Relaxed structures: Ca4PbTe5

In Ca4PbTe5, every Pb atom was replaced by Ge, Cd or Ba. Each began in the structure of Ca4PbTe5, and the atoms and the lattice relaxed within its symmetry.

Ca4GeTe5 (I4/mmm), unstable to distortion according to a learned potential, relaxed in r2SCAN+rVV10:
{"group": "I4/mmm", "cell": {"a": 4.433, "c": 31.496}, "sites": [["Ca", "4e", 0, 0, 0.199], ["Ca", "4e", 0, 0, 0.4009], ["Ge", "2a", 0, 0, 0], ["Te", "2b", 0, 0, 0.5], ["Te", "4e", 0, 0, 0.097], ["Te", "4e", 0, 0, 0.3001]]}

Ca4CdTe5 (I4/mmm), unstable to distortion according to a learned potential, relaxed in PBEsol:
{"group": "I4/mmm", "cell": {"a": 4.413, "c": 31.226}, "sites": [["Ca", "4e", 0, 0, 0.1991], ["Ca", "4e", 0, 0, 0.401], ["Cd", "2a", 0, 0, 0], ["Te", "2b", 0, 0, 0.5], ["Te", "4e", 0, 0, 0.0972], ["Te", "4e", 0, 0, 0.3001]]}

Ca4CdTe5 (I4/mmm), unstable to distortion according to a learned potential, relaxed in r2SCAN+rVV10:
{"group": "I4/mmm", "cell": {"a": 4.45, "c": 31.455}, "sites": [["Ca", "4e", 0, 0, 0.1991], ["Ca", "4e", 0, 0, 0.4012], ["Cd", "2a", 0, 0, 0], ["Te", "2b", 0, 0, 0.5], ["Te", "4e", 0, 0, 0.0972], ["Te", "4e", 0, 0, 0.3002]]}

Ca4BaTe5 (I4/mmm), relaxed in PBEsol:
{"group": "I4/mmm", "cell": {"a": 4.579, "c": 32.048}, "sites": [["Ba", "2a", 0, 0, 0], ["Ca", "4e", 0, 0, 0.2022], ["Ca", "4e", 0, 0, 0.3972], ["Te", "2b", 0, 0, 0.5], ["Te", "4e", 0, 0, 0.1053], ["Te", "4e", 0, 0, 0.2994]]}

Ca4BaTe5 (I4/mmm), relaxed in r2SCAN+rVV10:
{"group": "I4/mmm", "cell": {"a": 4.62, "c": 32.344}, "sites": [["Ba", "2a", 0, 0, 0], ["Ca", "4e", 0, 0, 0.2021], ["Ca", "4e", 0, 0, 0.3971], ["Te", "2b", 0, 0, 0.5], ["Te", "4e", 0, 0, 0.1053], ["Te", "4e", 0, 0, 0.2993]]}

Ca4BaTe5 (I4/mmm), held on the lattice of Ca4PbTe5, relaxed in r2SCAN:
{"group": "I4/mmm", "cell": {"a": 4.538, "c": 32.114}, "sites": [["Ba", "2a", 0, 0, 0], ["Ca", "4e", 0, 0, 0.2022], ["Ca", "4e", 0, 0, 0.3972], ["Te", "2b", 0, 0, 0.5], ["Te", "4e", 0, 0, 0.1053], ["Te", "4e", 0, 0, 0.2994]]}

Ca4BaTe5 (I4/mmm), held on the lattice of Ca4PbTe5, relaxed in PBEsol:
{"group": "I4/mmm", "cell": {"a": 4.476, "c": 31.677}, "sites": [["Ba", "2a", 0, 0, 0], ["Ca", "4e", 0, 0, 0.2022], ["Ca", "4e", 0, 0, 0.3976], ["Te", "2b", 0, 0, 0.5], ["Te", "4e", 0, 0, 0.1051], ["Te", "4e", 0, 0, 0.2996]]}

Ca4BaTe5 (I4/mmm), held on the lattice of Ca4PbTe5, relaxed in r2SCAN+rVV10:
{"group": "I4/mmm", "cell": {"a": 4.512, "c": 31.935}, "sites": [["Ba", "2a", 0, 0, 0], ["Ca", "4e", 0, 0, 0.2022], ["Ca", "4e", 0, 0, 0.3975], ["Te", "2b", 0, 0, 0.5], ["Te", "4e", 0, 0, 0.1052], ["Te", "4e", 0, 0, 0.2995]]}
